Tetragonal Sr5Mg from first principles

This crystal was modelled from Ca5Mg (P4/mmm) by replacing Ca by Sr.

Method
Our DFT code relaxed the cell in r2SCAN, with our DFT code's soft PAW datasets, plane waves to 500 eV, Gaussian smearing of 0.1 eV. A copy was also relaxed with PBEsol (our DFT code).

Computing times, on virtual CPUs of a shared Intel Xeon server
Method | k-points | One run
r2SCAN (our DFT code) | 10×10×3 | 88 s on 1 CPU
PBEsol (our DFT code) | 10×10×3 | 47 s on 1 CPU
MS1 (VASP) | 10×10×3 | not given
HSE06 (our DFT code) | 8×8×3 | 93 s on 6 CPUs
One run is the wall time to compute the 6-atom cell from scratch, at fixed geometry with those k-points, plus any analysis of its bands, orbitals and charges, which differs between methods.

The plasma energy is the unscreened one, from the bands' slopes on the Fermi surface, which was sampled on a fine grid of its own, and not on the k-mesh. It is not the plasmon's energy, which is shifted by transitions between bands. Among metals that have been measured, Drude fits to optical data mostly come within 10% of such values for simple and noble metals. They are up to about 40% lower for transition metals and their compounds, and lower still for strongly correlated ones. The mean over directions is a root mean square. The resistivity is only the part that phonons cause in a perfect, ordered crystal, by the Boltzmann equation with harmonic phonons and no thermal expansion. In tests, half of 74 compounds measured 1.1 to 2 times r2SCAN's value, or 1.2 to 2.1 times PBEsol's, in part from their defects. A quarter measured more, carbides often several times as much, and a few about a third less than was computed. The mean over directions is the inverse of the mean conductivity, and is near a polycrystal's value.

Structure
The crystal is tetragonal (P4/mmm). Its primitive cell in extended XYZ format, in Å:
6
Lattice="4.3034 0 0 0 4.3034 0 0 0 16.2681" pbc="T T T"
Mg 2.152 2.152 8.134
Sr 0 0 0
Sr 0 0 6.128
Sr 0 0 10.14
Sr 2.152 2.152 3.067
Sr 2.152 2.152 13.201

Properties
Property | r2SCAN | PBEsol
Formation energy (eV/atom) | −0.010 | −0.013
Volume per atom (Å³) | 50.21 | 46.53
Resistivity from phonons at 300 K (mean over directions), in μΩ cm | 29.2 | n/a
Drude plasma energy (mean over directions), in eV | 3.02 | 2.15

It has no band gap in r2SCAN, and the states at the Fermi level are mainly Sr d and Sr p. It has none in HSE06 either.

Stability
At 0 K, r2SCAN finds no imaginary vibration in a supercell of 108 atoms.